Cubic Tl3PBr6 from first principles

Tl3PBr6 was built from Cs3PBr6 (Fm-3m; itself made from Cs3AsBr6 by substitution) by replacing Cs by Tl.

Method
We optimised the atoms and lattice with plane-wave PBE in GPAW, keeping the symmetry. We then ran the hybrid B3LYP (VASP) and r2SCAN (VASP) on the result. For comparison we relaxed it with the machine-learned potential SevenNet-0.

Computing times, on virtual CPUs of a shared server
Method | k-points | One run
PBE (GPAW) | 4×4×4 | 2.5 min on 2 CPUs
r2SCAN (VASP) | 4×4×4 | not given
B3LYP (VASP) | 2×2×2 | not given
SevenNet-0 | n/a | under 1 s on 1 CPU
One run is the wall time to compute the 10-atom cell from scratch, at fixed geometry with those k-points, plus any analysis of its bands, orbitals and charges, which differs between methods.

A machine-learned potential finds that this structure, once disturbed, distorts and gains at least 67 meV per atom. Spin-orbit coupling is left out of the properties listed below, though the crystal holds Tl. The formation energy's elemental references include the Br2 molecule and orthorhombic P.

Structure
{"space_group": "Fm-3m (No. 225)", "abc_angstrom": [11.293, 11.293, 11.293], "angles": [90, 90, 90], "sites": [["P", "4a", 0, 0, 0], ["Br", "24e", 0, 0, 0.2284], ["Tl", "8c", 0.25, 0.25, 0.25], ["Tl", "4b", 0, 0, 0.5]]}

P has 6 Br at 2.58 Å.

Properties
Property | Method and value
Band gap (eV) | PBE gives 0.62, B3LYP gives 1.64, r2SCAN gives 0.82
Formation energy (eV/atom) | PBE gives −0.650, SevenNet-0 gives −0.643
Volume per atom (Å³) | PBE gives 36.00, SevenNet-0 gives 35.91
Harmonic-mean electron mass (m_e) | PBE gives 0.137
Harmonic-mean hole mass (m_e) | PBE gives 0.07

In PBE the gap is direct; the valence edge is mainly Br p and Tl s. Local-orbital vdW-DF-cx in the program SIESTA disagrees on the formation energy, giving −0.939 eV/atom.

Stability
At 0 K, SevenNet-0 finds it unstable, with imaginary vibration at the zone centre (down to 47i cm⁻¹).